Relaxed structures: Nb4NiAs

Films of Nb4NiAs with (101) faces were cut to different thicknesses. Each has the bulk's composition, and bare surfaces. Indices refer to the conventional cell of the ordered crystal (P4/mcc). The in-plane lattice was held at the bulk's, and all atoms relaxed.

The (101) surface of Nb4NiAs (P4/mcc), 3.9 Å film, relaxed in r2SCAN:
12
Lattice="6.2276 0 0 0 8.0154 0 0 0 15.7146" pbc="T T F"
As 3.121 1.668 6.375
Nb 5.156 3.31 6.749
Nb 2.162 7.164 6.868
Ni 0.008 5.661 6.956
Nb 2.183 3.984 7.404
Nb 5.189 0.118 7.571
Nb 1.039 1.519 8.143
Nb 4.044 5.668 8.31
Nb 4.066 2.488 8.847
Ni 6.22 3.991 8.759
Nb 1.071 6.342 8.966
As 3.107 7.985 9.339

The (101) surface of Nb4NiAs (P4/mcc), 3.9 Å film, relaxed in PBEsol:
12
Lattice="6.1746 0 0 0 7.9576 0 0 0 15.7146" pbc="T T F"
As 3.089 1.657 6.394
Nb 5.128 3.27 6.752
Ni 0.01 5.615 6.946
Nb 2.155 7.117 6.875
Nb 2.166 3.968 7.405
Nb 5.143 0.123 7.565
Nb 1.032 1.502 8.149
Nb 4.008 5.615 8.31
Nb 4.019 2.465 8.839
Ni 6.165 3.967 8.768
Nb 1.046 6.312 8.962
As 3.085 7.926 9.32

The (101) surface of Nb4NiAs (P4/mcc), 5.8 Å film, relaxed in r2SCAN:
18
Lattice="6.2276 0 0 0 8.0154 0 0 0 17.662" pbc="T T F"
As 3.145 1.781 6.446
Nb 1.884 7.162 6.746
Nb 5.298 3.341 6.766
Ni 0.042 5.638 6.993
Nb 5.273 0.069 7.394
Nb 2.223 4.106 7.371
Nb 0.988 1.605 8.345
Nb 4.084 5.617 8.548
As 3.059 0.021 8.831
Ni 0.035 4.029 8.831
Nb 4.084 2.44 9.114
Nb 0.988 6.452 9.317
Nb 2.223 3.951 10.291
Nb 5.273 7.988 10.268
Ni 0.042 2.42 10.669
Nb 1.884 0.896 10.916
Nb 5.298 4.717 10.896
As 3.145 6.277 11.216

The (101) surface of Nb4NiAs (P4/mcc), 5.8 Å film, relaxed in PBEsol:
18
Lattice="6.1746 0 0 0 7.9576 0 0 0 17.662" pbc="T T F"
As 3.097 1.747 6.486
Nb 5.258 3.266 6.776
Nb 1.892 7.106 6.761
Ni 0.028 5.591 6.99
Nb 5.227 0.082 7.387
Nb 2.202 4.083 7.378
Nb 0.979 1.589 8.361
Nb 4.051 5.573 8.549
As 3.054 0.021 8.831
Ni 0.031 4 8.831
Nb 4.051 2.426 9.113
Nb 0.979 6.411 9.301
Nb 2.202 3.916 10.284
Nb 5.227 7.917 10.275
Ni 0.028 2.408 10.672
Nb 1.892 0.893 10.901
Nb 5.258 4.733 10.886
As 3.097 6.252 11.176

The (101) surface of Nb4NiAs (P4/mcc), 7.8 Å film, relaxed in r2SCAN:
24
Lattice="6.2276 0 0 0 8.0154 0 0 0 19.6095" pbc="T T F"
As 3.143 1.82 6.417
Nb 1.882 7.223 6.73
Nb 5.391 3.232 6.792
Ni 0.03 5.603 6.941
Nb 5.276 0.103 7.329
Nb 2.158 4.104 7.371
Nb 0.995 1.618 8.376
Nb 4.133 5.608 8.467
As 3.118 0.099 8.794
Ni 0.032 4.037 8.905
Nb 4.099 2.541 9.065
Nb 0.955 6.421 9.193
Nb 5.272 0.042 10.416
Nb 2.129 3.922 10.544
Ni 6.196 2.426 10.704
As 3.109 6.364 10.815
Nb 2.094 0.855 11.142
Nb 5.233 4.844 11.233
Nb 4.069 2.359 12.238
Nb 0.951 6.36 12.281
Ni 6.198 0.859 12.668
Nb 0.836 3.23 12.818
Nb 4.346 7.255 12.879
As 3.085 4.643 13.193

The (101) surface of Nb4NiAs (P4/mcc), 7.8 Å film, relaxed in PBEsol:
24
Lattice="6.1746 0 0 0 7.9576 0 0 0 19.6095" pbc="T T F"
As 3.098 1.795 6.462
Nb 5.342 3.187 6.812
Nb 1.883 7.179 6.752
Ni 0.025 5.569 6.956
Nb 5.233 0.113 7.343
Nb 2.143 4.082 7.396
Nb 0.986 1.609 8.383
Nb 4.103 5.569 8.477
As 3.095 0.097 8.806
Ni 0.028 4.012 8.909
Nb 4.06 2.514 9.08
Nb 0.947 6.383 9.203
Nb 5.228 0.033 10.407
Nb 2.115 3.902 10.529
Ni 6.147 2.404 10.7
As 3.08 6.319 10.804
Nb 2.072 0.847 11.133
Nb 5.189 4.807 11.227
Nb 4.032 2.335 12.214
Nb 0.942 6.303 12.266
Ni 6.149 0.847 12.654
Nb 0.833 3.229 12.797
Nb 4.291 7.195 12.857
As 3.077 4.622 13.147
